Relaxed structures: Ag3Cu2

Films of Ag3Cu2 were cut with (110) or (101) faces. Each has the bulk's composition, and bare surfaces. Indices refer to the conventional cell of the ordered crystal (P4/mmm). On the cubic axes of the simpler crystal in which Cu and Ag aren't told apart, (110) is of the type {100} and (101) is of the type {551}. The in-plane lattice was held at the bulk's, and all atoms relaxed.

Ag3Cu2 (P4/mmm), relaxed in PBEsol:
{"group": "P4/mmm", "cell": {"a": 2.834, "c": 18.111}, "sites": [["Ag", "2g", 0, 0, 0.2104], ["Ag", "2h", 0.5, 0.5, 0.0968], ["Ag", "2h", 0.5, 0.5, 0.3241], ["Cu", "1a", 0, 0, 0], ["Cu", "1d", 0.5, 0.5, 0.5], ["Cu", "2g", 0, 0, 0.4216]]}

The (110) surface of Ag3Cu2 (P4/mmm), 8.0 Å film, relaxed in r2SCAN:
40
Lattice="18.2519 0 0 0 4.0496 0 0 0 18.9656" pbc="T T F"
Ag 6.034 0 6.37
Ag 12.218 0 6.37
Ag 3.879 2.025 6.388
Ag 14.373 2.025 6.388
Ag 1.73 0 6.476
Cu 9.126 0 6.549
Ag 16.522 0 6.476
Cu 7.787 2.025 6.591
Cu 10.465 2.025 6.591
Cu 0 2.025 6.765
Ag 3.918 0 8.396
Ag 14.334 0 8.396
Ag 5.905 2.025 8.437
Ag 12.347 2.025 8.437
Cu 0 0 8.531
Cu 7.647 0 8.466
Cu 10.605 0 8.466
Ag 1.893 2.025 8.496
Ag 16.359 2.025 8.496
Cu 9.126 2.025 8.585
Cu 9.126 0 10.38
Cu 0 2.025 10.434
Ag 1.893 0 10.47
Ag 5.905 0 10.528
Ag 12.347 0 10.528
Ag 16.359 0 10.47
Cu 7.647 2.025 10.5
Cu 10.605 2.025 10.5
Ag 3.918 2.025 10.57
Ag 14.334 2.025 10.57
Cu 0 0 12.2
Cu 7.787 0 12.374
Cu 10.465 0 12.374
Cu 9.126 2.025 12.416
Ag 1.73 2.025 12.489
Ag 16.522 2.025 12.489
Ag 3.879 0 12.577
Ag 14.373 0 12.577
Ag 6.034 2.025 12.596
Ag 12.218 2.025 12.596

The (110) surface of Ag3Cu2 (P4/mmm), 8.0 Å film, relaxed in PBEsol:
40
Lattice="18.1089 0 0 0 4.0081 0 0 0 18.9656" pbc="T T F"
Ag 5.937 0 6.412
Ag 12.172 0 6.412
Ag 3.824 2.004 6.42
Ag 14.285 2.004 6.42
Ag 1.723 0 6.492
Ag 16.386 0 6.492
Cu 9.054 0 6.605
Cu 7.687 2.004 6.627
Cu 10.422 2.004 6.627
Cu 0 2.004 6.74
Ag 3.851 0 8.413
Ag 14.258 0 8.413
Cu 0 0 8.526
Cu 7.549 0 8.485
Cu 10.56 0 8.485
Ag 1.853 2.004 8.499
Ag 5.814 2.004 8.451
Ag 12.295 2.004 8.451
Ag 16.256 2.004 8.499
Cu 9.054 2.004 8.589
Cu 9.054 0 10.376
Cu 0 2.004 10.44
Ag 1.853 0 10.467
Ag 5.814 0 10.515
Ag 12.295 0 10.515
Ag 16.256 0 10.467
Cu 7.549 2.004 10.481
Cu 10.56 2.004 10.481
Ag 3.851 2.004 10.552
Ag 14.258 2.004 10.552
Cu 0 0 12.226
Cu 7.687 0 12.339
Cu 10.422 0 12.339
Cu 9.054 2.004 12.361
Ag 3.824 0 12.546
Ag 14.285 0 12.546
Ag 1.723 2.004 12.473
Ag 16.386 2.004 12.473
Ag 5.937 2.004 12.553
Ag 12.172 2.004 12.553

The (101) surface of Ag3Cu2 (P4/mmm), 11.1 Å film, relaxed in r2SCAN:
40
Lattice="18.475 0 0 0 2.8635 0 0 0 23.6803" pbc="T T F"
Ag 1.53 1.432 6.491
Cu 10.265 0 6.766
Ag 14.266 0 6.992
Ag 5.906 1.432 7.201
Cu 18.148 0 7.714
Cu 8.585 1.432 7.744
Ag 3.511 0 7.974
Ag 12.042 1.432 8.022
Ag 16.133 1.432 8.585
Cu 7.126 0 9.061
Cu 9.981 0 9.25
Ag 1.284 1.432 9.292
Ag 13.907 0 9.797
Ag 5.057 1.432 9.96
Cu 17.687 0 10.278
Cu 8.433 1.432 10.553
Ag 11.598 1.432 10.853
Ag 2.896 0 11.11
Ag 15.811 1.432 11.54
Cu 6.677 0 11.586
Cu 9.687 0 12.094
Ag 0.553 1.432 12.141
Ag 13.468 0 12.571
Ag 4.766 1.432 12.827
Cu 7.931 1.432 13.127
Cu 17.152 0 13.403
Ag 11.307 1.432 13.721
Ag 2.457 0 13.884
Cu 6.383 0 14.43
Ag 15.08 1.432 14.388
Cu 9.238 0 14.619
Ag 0.231 1.432 15.095
Ag 12.853 0 15.706
Ag 4.322 1.432 15.659
Cu 7.78 1.432 15.936
Cu 16.691 0 15.966
Ag 10.458 1.432 16.479
Ag 2.098 0 16.689
Cu 6.099 0 16.915
Ag 14.834 1.432 17.189

The (101) surface of Ag3Cu2 (P4/mmm), 11.1 Å film, relaxed in PBEsol:
40
Lattice="18.3292 0 0 0 2.8342 0 0 0 23.6803" pbc="T T F"
Ag 1.531 1.417 6.547
Cu 10.206 0 6.797
Ag 14.164 0 7.043
Ag 5.831 1.417 7.244
Cu 18 0 7.746
Cu 8.506 1.417 7.757
Ag 3.469 0 8.031
Ag 11.963 1.417 8.063
Ag 16.003 1.417 8.63
Cu 7.051 0 9.08
Cu 9.917 0 9.265
Ag 1.266 1.417 9.318
Ag 13.801 0 9.816
Ag 5.001 1.417 9.977
Cu 17.547 0 10.31
Cu 8.367 1.417 10.564
Ag 11.525 1.417 10.861
Ag 2.868 0 11.112
Ag 15.667 1.417 11.539
Cu 6.602 0 11.588
Cu 9.633 0 12.092
Ag 0.567 1.417 12.142
Ag 13.367 0 12.568
Ag 4.71 1.417 12.819
Cu 7.868 1.417 13.117
Cu 17.017 0 13.371
Ag 11.234 1.417 13.704
Ag 2.434 0 13.864
Cu 6.317 0 14.415
Ag 14.969 1.417 14.362
Cu 9.183 0 14.6
Ag 0.232 1.417 15.051
Ag 12.766 0 15.649
Ag 4.272 1.417 15.617
Cu 16.565 0 15.934
Cu 7.729 1.417 15.924
Ag 10.404 1.417 16.436
Ag 2.071 0 16.637
Cu 6.029 0 16.883
Ag 14.704 1.417 17.133
